Computed properties of Pb4SnS4Te (I4mm)

This crystal was modelled from Pb4SnS4Se (I4mm; itself made from Pb4SnS5 by substitution) by replacing Se by Te.

Method
The geometry is from r2SCAN (VASP, 450 eV cutoff) under symmetry constraints. Single-point runs followed with the hybrid HSE06 (VASP). Values from PBEsol (VASP) follow a separate relaxation.

Computing times, on virtual CPUs of a shared Intel Xeon server
Method | k-points | One run
r2SCAN (VASP) | 6×6×6 | 4.2 min on 2 CPUs
PBEsol (VASP) | 6×6×6 | 3.7 min on 1 CPU
MS0 (VASP) | 6×6×6 | 4.4 min on 2 CPUs
HSE06 (VASP) | 3×3×3 | 3.3 min on 16 CPUs
HSEsol (VASP) | 3×3×3 | 2.3 min on 16 CPUs
One run is the wall time to compute the 10-atom cell from scratch, at fixed geometry with those k-points, plus any analysis of its bands, orbitals and charges, which differs between methods.

Spin-orbit coupling is left out of the properties listed below, though the crystal holds Pb and Te. The formation energy's elemental references include the S8 molecule.

Structure
The crystal is tetragonal (I4mm). Its primitive cell in extended XYZ format, in Å:
10
Lattice="0 0 -4.25 -4.25 0 0 2.125 15.9767 -2.125" pbc="T T T"
S 0 15.871 -4.25
S 0 2.628 -4.25
S -2.125 12.671 -2.125
S 0 9.866 -4.25
Te -2.125 6.061 -2.125
Sn 0 0.023 -4.25
Pb 0 12.959 -4.25
Pb -2.125 9.951 -2.125
Pb 0 6.998 -4.25
Pb -2.125 2.855 -2.125

Sn has 6 S at 2.60 to 3.33 Å.

Properties
Property | Method and value
Band gap (eV) | r2SCAN gives 0.71, HSE06 gives 0.88, PBEsol gives 0.37
Formation energy (eV/atom) | r2SCAN gives −0.550, PBEsol gives −0.454
Volume per atom (Å³) | r2SCAN gives 28.86, PBEsol gives 27.68
Harmonic-mean electron mass (m_e) | r2SCAN gives 0.221, PBEsol gives 0.173
Harmonic-mean hole mass (m_e) | r2SCAN gives 0.32

In r2SCAN the valence edge is mainly S p and Sn s; the conduction edge is mainly Pb p. mBJ in the program VASP has no result, as it failed a test of convergence.

Stability
At 0 K, the machine-learned potential PET-OMAD-S finds it unstable, with imaginary vibration at the zone centre (down to 68i cm⁻¹).